Relaxed structures: In2V2O3S3

In In2V2O3S3, the spins of the V atoms were started parallel, alternating in sign from one plane of V to the next, or absent. Indices refer to the conventional cell of the ordered crystal (C2). The atoms, the lattice and the sizes of the moments relaxed in each state.

In2V2O3S3 (C2), spins ferromagnetic, relaxed in PBE:
{"group": "C2", "cell": {"a": 10.825, "b": 5.761, "c": 6.27, "beta": 119.28}, "sites": [["In", "4c", 0.1549, 0.6481, 0.3253], ["O", "2a", 0, 0.4768, 0], ["O", "4c", 0.2399, 0.0297, 0.9013], ["S", "2b", 0, 0.4646, 0.5], ["S", "4c", 0.1201, 0.0751, 0.2702], ["V", "4c", 0.133, 0.2764, 0.928]]}

In2V2O3S3 (C2), spins alternating (010) planes, relaxed in PBE:
{"group": "C2", "cell": {"a": 10.754, "b": 5.766, "c": 6.262, "beta": 118.9}, "sites": [["In", "4c", 0.1556, 0.6485, 0.3255], ["O", "2a", 0, 0.4772, 0], ["O", "4c", 0.2393, 0.0309, 0.9031], ["S", "2b", 0, 0.4642, 0.5], ["S", "4c", 0.1198, 0.0767, 0.2701], ["V", "4c", 0.1309, 0.2732, 0.9258]]}

In2V2O3S3 (C2), spins alternating (100) planes, relaxed in PBE:
{"group": "C2", "cell": {"a": 10.726, "b": 5.773, "c": 6.254, "beta": 118.62}, "sites": [["In", "4c", 0.1555, 0.6492, 0.8251], ["O", "2b", 0, 0.478, 0.5], ["O", "4c", 0.2393, 0.0303, 0.4035], ["S", "2a", 0, 0.4643, 0], ["S", "4c", 0.1201, 0.0769, 0.7715], ["V", "4c", 0.1307, 0.2725, 0.4269]]}

In2V2O3S3 (C2), no spin, relaxed in PBE:
{"group": "C2", "cell": {"a": 10.538, "b": 5.805, "c": 6.228, "beta": 118.85}, "sites": [["In", "4c", 0.1538, 0.6633, 0.3227], ["O", "2a", 0, 0.4818, 0], ["O", "4c", 0.2348, 0.0053, 0.9336], ["S", "2b", 0, 0.4606, 0.5], ["S", "4c", 0.1164, 0.0916, 0.2692], ["V", "4c", 0.1335, 0.2686, 0.9257]]}
